Relaxed structures: Ga3AlP2As2

Biaxial strain was applied to Ga3AlP2As2 in the (11-20) plane. Positive strain is tensile. Indices refer to the conventional cell of the ordered crystal (R3m). The atoms and the rest of the lattice relaxed, so that the only stress is the imposed one.

Ga3AlP2As2 (R3m), relaxed in r2SCAN+D3(BJ)-ATM (our DFT code):
{"group": "R3m", "cell": {"a": 3.92, "c": 38.406}, "sites": [["Al", "3a", 0, 0, 0.7478], ["As", "3a", 0, 0, 0.1887], ["As", "3a", 0, 0, 0.4365], ["Ga", "3a", 0, 0, 0.2523], ["Ga", "3a", 0, 0, 0.5], ["Ga", "3a", 0, 0, 0.9998], ["P", "3a", 0, 0, 0.6863], ["P", "3a", 0, 0, 0.9385]]}

Ga3AlP2As2 (R3m), relaxed in LDA (CP2K):
{"group": "R3m", "cell": {"a": 3.9, "c": 38.215}, "sites": [["Al", "3a", 0, 0, 0.2523], ["As", "3a", 0, 0, 0.5636], ["As", "3a", 0, 0, 0.8112], ["Ga", "3a", 0, 0, 0.0001], ["Ga", "3a", 0, 0, 0.5], ["Ga", "3a", 0, 0, 0.7476], ["P", "3a", 0, 0, 0.0614], ["P", "3a", 0, 0, 0.3137]]}

Ga3AlP2As2 (R3m), +1% biaxial strain in the (11-20) plane, relaxed in r2SCAN (our DFT code):
{"group": "Cm", "cell": {"a": 6.882, "b": 3.914, "c": 13.178, "beta": 100.03}, "sites": [["Al", "2a", 0.2471, 0.5, 0.2432], ["As", "2a", 0.1894, 0, 0.5663], ["As", "2a", 0.4375, 0, 0.3096], ["Ga", "2a", 0.2516, 0, 0.7566], ["Ga", "2a", 0.4992, 0, 0.4998], ["Ga", "2a", 0.4993, 0.5, 0.9993], ["P", "2a", 0.187, 0.5, 0.0593], ["P", "2a", 0.439, 0.5, 0.8158]]}

Ga3AlP2As2 (R3m), +1% biaxial strain in the (11-20) plane, relaxed in PBEsol (our DFT code):
{"group": "Cm", "cell": {"a": 6.87, "b": 3.906, "c": 13.157, "beta": 100.02}, "sites": [["Al", "2a", 0.2469, 0.5, 0.2427], ["As", "2a", 0.1895, 0, 0.5666], ["As", "2a", 0.4376, 0, 0.3099], ["Ga", "2a", 0.2515, 0, 0.757], ["Ga", "2a", 0.4991, 0, 0.5], ["Ga", "2a", 0.4993, 0.5, 0.9992], ["P", "2a", 0.187, 0.5, 0.0588], ["P", "2a", 0.439, 0.5, 0.8159]]}

Ga3AlP2As2 (R3m), +1% biaxial strain in the (11-20) plane, relaxed in r2SCAN+D3(BJ)-ATM (our DFT code):
{"group": "Cm", "cell": {"a": 6.858, "b": 3.9, "c": 13.131, "beta": 100.03}, "sites": [["Al", "2a", 0.2529, 0, 0.7568], ["As", "2a", 0.0625, 0.5, 0.6903], ["As", "2a", 0.3106, 0.5, 0.4337], ["Ga", "2a", 0.0007, 0, 0.0007], ["Ga", "2a", 0.0009, 0.5, 0.5002], ["Ga", "2a", 0.2485, 0.5, 0.2433], ["P", "2a", 0.061, 0, 0.1842], ["P", "2a", 0.3129, 0, 0.9408]]}

Ga3AlP2As2 (R3m), +1% biaxial strain in the (11-20) plane, relaxed in LDA (CP2K):
{"group": "Cm", "cell": {"a": 6.823, "b": 3.879, "c": 13.065, "beta": 100.02}, "sites": [["Al", "2a", 0.2529, 0, 0.7571], ["As", "2a", 0.0624, 0.5, 0.6905], ["As", "2a", 0.3106, 0.5, 0.4335], ["Ga", "2a", 0.0007, 0, 0.0007], ["Ga", "2a", 0.001, 0.5, 0.5002], ["Ga", "2a", 0.2485, 0.5, 0.243], ["P", "2a", 0.061, 0, 0.184], ["P", "2a", 0.3129, 0, 0.9409]]}

Ga3AlP2As2 (R3m), +2% biaxial strain in the (11-20) plane, relaxed in r2SCAN (our DFT code):
{"group": "Cm", "cell": {"a": 6.95, "b": 3.897, "c": 13.308, "beta": 100.03}, "sites": [["Al", "2a", 0.2535, 0, 0.757], ["As", "2a", 0.0618, 0.5, 0.6902], ["As", "2a", 0.3101, 0.5, 0.4336], ["Ga", "2a", 0.0011, 0, 0.0009], ["Ga", "2a", 0.0015, 0.5, 0.5004], ["Ga", "2a", 0.249, 0.5, 0.2436], ["P", "2a", 0.0606, 0, 0.1839], ["P", "2a", 0.3124, 0, 0.9405]]}

Ga3AlP2As2 (R3m), +2% biaxial strain in the (11-20) plane, relaxed in PBEsol (our DFT code):
{"group": "Cm", "cell": {"a": 6.938, "b": 3.887, "c": 13.287, "beta": 100.02}, "sites": [["Al", "2a", 0.2538, 0, 0.7575], ["As", "2a", 0.0615, 0.5, 0.69], ["As", "2a", 0.3099, 0.5, 0.4332], ["Ga", "2a", 0.0012, 0, 0.001], ["Ga", "2a", 0.0017, 0.5, 0.5003], ["Ga", "2a", 0.2491, 0.5, 0.2433], ["P", "2a", 0.0605, 0, 0.1838], ["P", "2a", 0.3123, 0, 0.9409]]}

Ga3AlP2As2 (R3m), +2% biaxial strain in the (11-20) plane, relaxed in r2SCAN+D3(BJ)-ATM (our DFT code):
{"group": "Cm", "cell": {"a": 6.925, "b": 3.882, "c": 13.261, "beta": 100.03}, "sites": [["Al", "2a", 0.2535, 0, 0.757], ["As", "2a", 0.0616, 0.5, 0.6901], ["As", "2a", 0.31, 0.5, 0.4335], ["Ga", "2a", 0.0012, 0, 0.0009], ["Ga", "2a", 0.0016, 0.5, 0.5004], ["Ga", "2a", 0.2491, 0.5, 0.2436], ["P", "2a", 0.0605, 0, 0.184], ["P", "2a", 0.3124, 0, 0.9405]]}

Ga3AlP2As2 (R3m), +2% biaxial strain in the (11-20) plane, relaxed in LDA (CP2K):
{"group": "Cm", "cell": {"a": 6.891, "b": 3.861, "c": 13.195, "beta": 100.02}, "sites": [["Al", "2a", 0.2535, 0, 0.7573], ["As", "2a", 0.0615, 0.5, 0.6903], ["As", "2a", 0.31, 0.5, 0.4334], ["Ga", "2a", 0.0012, 0, 0.001], ["Ga", "2a", 0.0018, 0.5, 0.5004], ["Ga", "2a", 0.2491, 0.5, 0.2433], ["P", "2a", 0.0605, 0, 0.1838], ["P", "2a", 0.3123, 0, 0.9407]]}

Ga3AlP2As2 (R3m), +3% biaxial strain in the (11-20) plane, relaxed in r2SCAN (our DFT code):
{"group": "Cm", "cell": {"a": 7.019, "b": 3.881, "c": 13.439, "beta": 100.03}, "sites": [["Al", "2a", 0.2541, 0, 0.7571], ["As", "2a", 0.0612, 0.5, 0.6901], ["As", "2a", 0.3095, 0.5, 0.4335], ["Ga", "2a", 0.0015, 0, 0.0011], ["Ga", "2a", 0.0021, 0.5, 0.5006], ["Ga", "2a", 0.2494, 0.5, 0.2437], ["P", "2a", 0.0602, 0, 0.1837], ["P", "2a", 0.312, 0, 0.9402]]}

Ga3AlP2As2 (R3m), +3% biaxial strain in the (11-20) plane, relaxed in PBEsol (our DFT code):
{"group": "Cm", "cell": {"a": 7.006, "b": 3.869, "c": 13.417, "beta": 100.02}, "sites": [["Al", "2a", 0.2544, 0, 0.7576], ["As", "2a", 0.0609, 0.5, 0.6899], ["As", "2a", 0.3093, 0.5, 0.4331], ["Ga", "2a", 0.0016, 0, 0.0012], ["Ga", "2a", 0.0023, 0.5, 0.5005], ["Ga", "2a", 0.2496, 0.5, 0.2434], ["P", "2a", 0.0601, 0, 0.1836], ["P", "2a", 0.3118, 0, 0.9407]]}

Ga3AlP2As2 (R3m), +3% biaxial strain in the (11-20) plane, relaxed in r2SCAN+D3(BJ)-ATM (our DFT code):
{"group": "Cm", "cell": {"a": 6.993, "b": 3.865, "c": 13.391, "beta": 100.03}, "sites": [["Al", "2a", 0.2459, 0.5, 0.2428], ["As", "2a", 0.1905, 0, 0.5666], ["As", "2a", 0.439, 0, 0.31], ["Ga", "2a", 0.2505, 0, 0.7563], ["Ga", "2a", 0.4978, 0, 0.4994], ["Ga", "2a", 0.4984, 0.5, 0.9989], ["P", "2a", 0.1881, 0.5, 0.0597], ["P", "2a", 0.4398, 0.5, 0.8163]]}

Ga3AlP2As2 (R3m), +3% biaxial strain in the (11-20) plane, relaxed in LDA (CP2K):
{"group": "Cm", "cell": {"a": 6.958, "b": 3.844, "c": 13.324, "beta": 100.02}, "sites": [["Al", "2a", 0.254, 0, 0.7574], ["As", "2a", 0.0609, 0.5, 0.6902], ["As", "2a", 0.3095, 0.5, 0.4332], ["Ga", "2a", 0.0016, 0, 0.0012], ["Ga", "2a", 0.0025, 0.5, 0.5006], ["Ga", "2a", 0.2496, 0.5, 0.2434], ["P", "2a", 0.0601, 0, 0.1835], ["P", "2a", 0.3118, 0, 0.9404]]}

Ga3AlP2As2 (R3m), +3% biaxial strain in the (11-20) plane, other dimensions held, relaxed in r2SCAN (our DFT code):
{"group": "Cm", "cell": {"a": 7.019, "b": 3.934, "c": 13.439, "beta": 100.03}, "sites": [["Al", "2a", 0.2465, 0.5, 0.2431], ["As", "2a", 0.1898, 0, 0.5662], ["As", "2a", 0.438, 0, 0.3095], ["Ga", "2a", 0.2512, 0, 0.7565], ["Ga", "2a", 0.4987, 0, 0.4996], ["Ga", "2a", 0.499, 0.5, 0.9992], ["P", "2a", 0.1874, 0.5, 0.0597], ["P", "2a", 0.4394, 0.5, 0.8162]]}

Ga3AlP2As2 (R3m), +3% biaxial strain in the (11-20) plane, other dimensions held, relaxed in PBEsol (our DFT code):
{"group": "Cm", "cell": {"a": 7.006, "b": 3.927, "c": 13.417, "beta": 100.02}, "sites": [["Al", "2a", 0.2463, 0.5, 0.2426], ["As", "2a", 0.19, 0, 0.5665], ["As", "2a", 0.4381, 0, 0.3098], ["Ga", "2a", 0.2512, 0, 0.7568], ["Ga", "2a", 0.4986, 0, 0.4997], ["Ga", "2a", 0.4989, 0.5, 0.9991], ["P", "2a", 0.1875, 0.5, 0.0592], ["P", "2a", 0.4395, 0.5, 0.8163]]}

Ga3AlP2As2 (R3m), +3% biaxial strain in the (11-20) plane, other dimensions held, relaxed in r2SCAN+D3(BJ)-ATM (our DFT code):
{"group": "Cm", "cell": {"a": 6.993, "b": 3.92, "c": 13.391, "beta": 100.03}, "sites": [["Al", "2a", 0.2535, 0, 0.7569], ["As", "2a", 0.0619, 0.5, 0.6904], ["As", "2a", 0.3101, 0.5, 0.4337], ["Ga", "2a", 0.001, 0, 0.0009], ["Ga", "2a", 0.0014, 0.5, 0.5004], ["Ga", "2a", 0.2489, 0.5, 0.2435], ["P", "2a", 0.0606, 0, 0.1838], ["P", "2a", 0.3125, 0, 0.9404]]}

Ga3AlP2As2 (R3m), +3% biaxial strain in the (11-20) plane, other dimensions held, relaxed in LDA (CP2K):
{"group": "Cm", "cell": {"a": 6.958, "b": 3.9, "c": 13.324, "beta": 100.02}, "sites": [["Al", "2a", 0.2466, 0.5, 0.2428], ["As", "2a", 0.1898, 0, 0.5665], ["As", "2a", 0.4381, 0, 0.3095], ["Ga", "2a", 0.2511, 0, 0.7568], ["Ga", "2a", 0.4984, 0, 0.4996], ["Ga", "2a", 0.4989, 0.5, 0.9991], ["P", "2a", 0.1875, 0.5, 0.0594], ["P", "2a", 0.4395, 0.5, 0.8163]]}
